Relaxed structures: PdAu

Films of PdAu with (11-20) faces were cut to different thicknesses. Each has the bulk's composition, and bare surfaces. Indices refer to the conventional cell of the ordered crystal (R-3m). On the cubic axes of the simpler crystal in which Pd and Au aren't told apart, (11-20) is of the type {110}. The in-plane lattice was held at the bulk's, and all atoms relaxed.

PdAu (R-3m), relaxed in PBE (Quantum ESPRESSO):
{"group": "R-3m", "cell": {"a": 2.872, "c": 13.949}, "sites": [["Au", "3a", 0, 0, 0], ["Pd", "3b", 0, 0, 0.5]]}

The (11-20) surface of PdAu (R-3m), 5.7 Å film, relaxed in PBE (Quantum ESPRESSO):
8
Lattice="4.9364 0.0012 0 -1.6723 4.6853 0 0 0 17.3084" pbc="T T F"
Pd 2.468 0.001 6.595
Au -0.836 2.343 6.559
Au 0 0 7.832
Pd 1.632 2.343 7.925
Pd 2.468 0.001 9.384
Au -0.836 2.343 9.477
Au 0 0 10.749
Pd 1.632 2.343 10.713

The (11-20) surface of PdAu (R-3m), 7.2 Å film, relaxed in PBE (Quantum ESPRESSO):
10
Lattice="4.9364 0.0012 0 -1.6723 4.6853 0 0 0 18.7445" pbc="T T F"
Au -0.836 2.343 6.534
Pd 2.468 0.001 6.639
Au 0 0 7.865
Pd 1.632 2.343 7.915
Pd 2.468 0.001 9.372
Au -0.836 2.343 9.372
Pd 1.632 2.343 10.83
Au 0 0 10.88
Pd 2.468 0.001 12.105
Au -0.836 2.343 12.211

The (11-20) surface of PdAu (R-3m), 8.6 Å film, relaxed in PBE (Quantum ESPRESSO):
12
Lattice="4.9364 0.0012 0 -1.6723 4.6853 0 0 0 20.1806" pbc="T T F"
Au -0.836 2.343 6.532
Pd 2.468 0.001 6.614
Au 0 0 7.848
Pd 1.632 2.343 7.944
Pd 2.468 0.001 9.367
Au -0.836 2.343 9.392
Au 0 0 10.789
Pd 1.632 2.343 10.814
Pd 2.468 0.001 12.236
Au -0.836 2.343 12.333
Au 0 0 13.649
Pd 1.632 2.343 13.567

The (11-20) surface of PdAu (R-3m), 10.1 Å film, relaxed in PBE (Quantum ESPRESSO):
14
Lattice="4.9364 0.0012 0 -1.6723 4.6853 0 0 0 21.6167" pbc="T T F"
Au -0.836 2.343 6.536
Pd 2.468 0.001 6.647
Au 0 0 7.855
Pd 1.632 2.343 7.918
Pd 2.468 0.001 9.401
Au -0.836 2.343 9.379
Au 0 0 10.808
Pd 1.632 2.343 10.808
Pd 2.468 0.001 12.216
Au -0.836 2.343 12.238
Pd 1.632 2.343 13.699
Au 0 0 13.762
Pd 2.468 0.001 14.97
Au -0.836 2.343 15.081
